Tetragonal FePtNi2 from first principles

FePtNi2 was derived from CoPtNi2 (P4mm; itself made from Ni by substitution) by replacing Co by Fe.

Structure relaxed by PBE in the program VASP. Also run on that structure: rSCAN (VASP). Relaxed separately: the machine-learned potential MACE-MPA-0.

Computing times, on virtual CPUs of a shared server
Method | k-points | One run
PBE (VASP) | 15×15×6 | 2.6 min on 1 CPU
rSCAN (VASP) | 15×15×6 | 5.9 min on 2 CPUs
MACE-MPA-0 | n/a | under 1 s on 1 CPU
One run is the wall time to compute the 4-atom cell from scratch, at fixed geometry with those k-points, plus any analysis of its bands, orbitals and charges, which differs between methods.

The plasma energy is the unscreened one, from the bands' slopes on the Fermi surface, which was sampled on a fine grid of its own, and not on the k-mesh. It is not the plasmon's energy, which is shifted by transitions between bands. Among metals that have been measured, Drude fits to optical data mostly come within 10% of such values for simple and noble metals. They are up to about 40% lower for transition metals and their compounds, and lower still for strongly correlated ones. The mean over directions is a root mean square. Spin-orbit coupling can matter with Pt: in tests on metals with 5d elements, it lowered the plasma energy by 5% typically and 17% at most. Bulk FePtNi2 was computed with parallel spins. At its relaxed geometry under PBE, the lower of two antiparallel starts ends within 15 meV per magnetic atom, so the true order is left open.

The crystal is tetragonal (P4mm). Its primitive cell in extended XYZ format, in Å:
4
Lattice="2.6491 0 0 0 2.6491 0 0 0 7.1162" pbc="T T T"
Fe 0 0 3.439
Ni 0 0 0.118
Ni 1.325 1.325 1.774
Pt 1.325 1.325 5.344

Method | Formation energy (eV/atom) | Spin moment per atom (μB) | Volume per atom (Å³) | Drude plasma energy (mean over directions), in eV
PBE | −0.072 | 1.08 | 12.49 | 5.98
MACE-MPA-0 | −0.082 | n/a | 12.61 | n/a
rSCAN | n/a | 1.19 | n/a | n/a

It has no band gap in PBE, and the states at the Fermi level are mainly Ni d.

At 0 K, MACE-MPA-0 finds no imaginary vibration in a supercell of 64 atoms.